Relaxed structures: ScAlN2

Hydrostatic pressure was applied to ScAlN2. The atoms and the lattice relaxed at each pressure.

ScAlN2 (P4/nmm), relaxed in HSE06 (VASP):
{"group": "P4/nmm", "origin": 2, "cell": {"a": 3.074, "c": 8.425}, "sites": [["Al", "2c", 0.25, 0.25, 0.6169], ["N", "2c", 0.25, 0.25, 0.389], ["N", "2c", 0.25, 0.25, 0.8606], ["Sc", "2c", 0.25, 0.25, 0.1372]]}

ScAlN2 (P4/nmm), relaxed in SOGGA (VASP):
{"group": "P4/nmm", "origin": 2, "cell": {"a": 3.06, "c": 8.416}, "sites": [["Al", "2c", 0.25, 0.25, 0.6182], ["N", "2c", 0.25, 0.25, 0.3882], ["N", "2c", 0.25, 0.25, 0.8625], ["Sc", "2c", 0.25, 0.25, 0.1355]]}

ScAlN2 (P4/nmm), at 1.5 GPa, relaxed in HSE06 (VASP):
{"group": "P4/nmm", "origin": 2, "cell": {"a": 3.067, "c": 8.409}, "sites": [["Al", "2c", 0.25, 0.25, 0.617], ["N", "2c", 0.25, 0.25, 0.3889], ["N", "2c", 0.25, 0.25, 0.8608], ["Sc", "2c", 0.25, 0.25, 0.137]]}

ScAlN2 (P4/nmm), at 1.5 GPa, relaxed in PBEsol (VASP):
{"group": "P4/nmm", "origin": 2, "cell": {"a": 3.059, "c": 8.408}, "sites": [["Al", "2c", 0.25, 0.25, 0.6182], ["N", "2c", 0.25, 0.25, 0.3882], ["N", "2c", 0.25, 0.25, 0.8623], ["Sc", "2c", 0.25, 0.25, 0.1355]]}

ScAlN2 (P4/nmm), at 1.5 GPa, relaxed in r2SCAN (VASP):
{"group": "P4/nmm", "origin": 2, "cell": {"a": 3.074, "c": 8.425}, "sites": [["Al", "2c", 0.25, 0.25, 0.6173], ["N", "2c", 0.25, 0.25, 0.3892], ["N", "2c", 0.25, 0.25, 0.8604], ["Sc", "2c", 0.25, 0.25, 0.1367]]}

ScAlN2 (P4/nmm), at 1.5 GPa, relaxed in SOGGA (VASP):
{"group": "P4/nmm", "origin": 2, "cell": {"a": 3.053, "c": 8.399}, "sites": [["Al", "2c", 0.25, 0.25, 0.6183], ["N", "2c", 0.25, 0.25, 0.3881], ["N", "2c", 0.25, 0.25, 0.8626], ["Sc", "2c", 0.25, 0.25, 0.1353]]}

ScAlN2 (P4/nmm), at 3 GPa, relaxed in HSE06 (VASP):
{"group": "P4/nmm", "origin": 2, "cell": {"a": 3.06, "c": 8.394}, "sites": [["Al", "2c", 0.25, 0.25, 0.6171], ["N", "2c", 0.25, 0.25, 0.3889], ["N", "2c", 0.25, 0.25, 0.8609], ["Sc", "2c", 0.25, 0.25, 0.1368]]}

ScAlN2 (P4/nmm), at 3 GPa, relaxed in PBEsol (VASP):
{"group": "P4/nmm", "origin": 2, "cell": {"a": 3.052, "c": 8.393}, "sites": [["Al", "2c", 0.25, 0.25, 0.6183], ["N", "2c", 0.25, 0.25, 0.3882], ["N", "2c", 0.25, 0.25, 0.8624], ["Sc", "2c", 0.25, 0.25, 0.1353]]}

ScAlN2 (P4/nmm), at 3 GPa, relaxed in r2SCAN (VASP):
{"group": "P4/nmm", "origin": 2, "cell": {"a": 3.067, "c": 8.41}, "sites": [["Al", "2c", 0.25, 0.25, 0.6174], ["N", "2c", 0.25, 0.25, 0.3891], ["N", "2c", 0.25, 0.25, 0.8605], ["Sc", "2c", 0.25, 0.25, 0.1365]]}

ScAlN2 (P4/nmm), at 3 GPa, relaxed in SOGGA (VASP):
{"group": "P4/nmm", "origin": 2, "cell": {"a": 3.046, "c": 8.384}, "sites": [["Al", "2c", 0.25, 0.25, 0.6184], ["N", "2c", 0.25, 0.25, 0.3881], ["N", "2c", 0.25, 0.25, 0.8627], ["Sc", "2c", 0.25, 0.25, 0.1351]]}

ScAlN2 (P4/nmm), at 4.5 GPa, relaxed in HSE06 (VASP):
{"group": "P4/nmm", "origin": 2, "cell": {"a": 3.053, "c": 8.379}, "sites": [["Al", "2c", 0.25, 0.25, 0.6172], ["N", "2c", 0.25, 0.25, 0.3888], ["N", "2c", 0.25, 0.25, 0.8611], ["Sc", "2c", 0.25, 0.25, 0.1366]]}

ScAlN2 (P4/nmm), at 4.5 GPa, relaxed in PBEsol (VASP):
{"group": "P4/nmm", "origin": 2, "cell": {"a": 3.045, "c": 8.378}, "sites": [["Al", "2c", 0.25, 0.25, 0.6184], ["N", "2c", 0.25, 0.25, 0.3881], ["N", "2c", 0.25, 0.25, 0.8626], ["Sc", "2c", 0.25, 0.25, 0.1352]]}

ScAlN2 (P4/nmm), at 4.5 GPa, relaxed in r2SCAN (VASP):
{"group": "P4/nmm", "origin": 2, "cell": {"a": 3.06, "c": 8.395}, "sites": [["Al", "2c", 0.25, 0.25, 0.6174], ["N", "2c", 0.25, 0.25, 0.389], ["N", "2c", 0.25, 0.25, 0.8607], ["Sc", "2c", 0.25, 0.25, 0.1363]]}

ScAlN2 (P4/nmm), at 4.5 GPa, relaxed in SOGGA (VASP):
{"group": "P4/nmm", "origin": 2, "cell": {"a": 3.04, "c": 8.369}, "sites": [["Al", "2c", 0.25, 0.25, 0.6185], ["N", "2c", 0.25, 0.25, 0.388], ["N", "2c", 0.25, 0.25, 0.8629], ["Sc", "2c", 0.25, 0.25, 0.135]]}
